Relaxed structures: Sr2TiSnO6

In Sr2TiSnO6 at 6 GPa, every Ti atom was replaced by Zr, Hf or Pb. Each began in the structure of Sr2TiSnO6, and the atoms and the lattice relaxed at 6 GPa within its symmetry.

Sr2TiSnO6 (I4/m), at 6 GPa, relaxed in r2SCAN (VASP):
{"group": "I4/m", "cell": {"a": 5.542, "c": 7.97}, "sites": [["O", "4e", 0, 0, 0.2555], ["O", "8h", 0.2034, 0.715, 0.5], ["Sn", "2a", 0, 0, 0], ["Sr", "4d", 0, 0.5, 0.25], ["Ti", "2b", 0, 0, 0.5]]}

Sr2ZrSnO6 (I4/m), at 6 GPa, relaxed in r2SCAN (VASP):
{"group": "I4/m", "cell": {"a": 5.667, "c": 8.208}, "sites": [["O", "4e", 0, 0, 0.2485], ["O", "8h", 0.1935, 0.303, 0], ["Sn", "2a", 0, 0, 0], ["Sr", "4d", 0, 0.5, 0.25], ["Zr", "2b", 0, 0, 0.5]]}

Sr2ZrSnO6 (I4/m), at 6 GPa, relaxed in PBE (VASP):
{"group": "I4/m", "cell": {"a": 5.706, "c": 8.262}, "sites": [["O", "4e", 0, 0, 0.2493], ["O", "8h", 0.1928, 0.3052, 0], ["Sn", "2a", 0, 0, 0], ["Sr", "4d", 0, 0.5, 0.25], ["Zr", "2b", 0, 0, 0.5]]}

Sr2HfSnO6 (I4/m), at 6 GPa, relaxed in r2SCAN (VASP):
{"group": "I4/m", "cell": {"a": 5.645, "c": 8.163}, "sites": [["Hf", "2b", 0, 0, 0.5], ["O", "4e", 0, 0, 0.2499], ["O", "8h", 0.1975, 0.3017, 0], ["Sn", "2a", 0, 0, 0], ["Sr", "4d", 0, 0.5, 0.25]]}

Sr2HfSnO6 (I4/m), at 6 GPa, relaxed in PBE (VASP):
{"group": "I4/m", "cell": {"a": 5.688, "c": 8.227}, "sites": [["Hf", "2b", 0, 0, 0.5], ["O", "4e", 0, 0, 0.2503], ["O", "8h", 0.1957, 0.6958, 0.5], ["Sn", "2a", 0, 0, 0], ["Sr", "4d", 0, 0.5, 0.25]]}

Sr2PbSnO6 (I4/m), at 6 GPa, relaxed in r2SCAN (VASP):
{"group": "I4/m", "cell": {"a": 5.685, "c": 8.37}, "sites": [["O", "4e", 0, 0, 0.2442], ["O", "8h", 0.178, 0.3103, 0], ["Pb", "2b", 0, 0, 0.5], ["Sn", "2a", 0, 0, 0], ["Sr", "4d", 0, 0.5, 0.25]]}

Sr2PbSnO6 (I4/m), at 6 GPa, relaxed in PBE (VASP):
{"group": "I4/m", "cell": {"a": 5.735, "c": 8.463}, "sites": [["O", "4e", 0, 0, 0.2442], ["O", "8h", 0.1743, 0.3135, 0], ["Pb", "2b", 0, 0, 0.5], ["Sn", "2a", 0, 0, 0], ["Sr", "4d", 0, 0.5, 0.25]]}
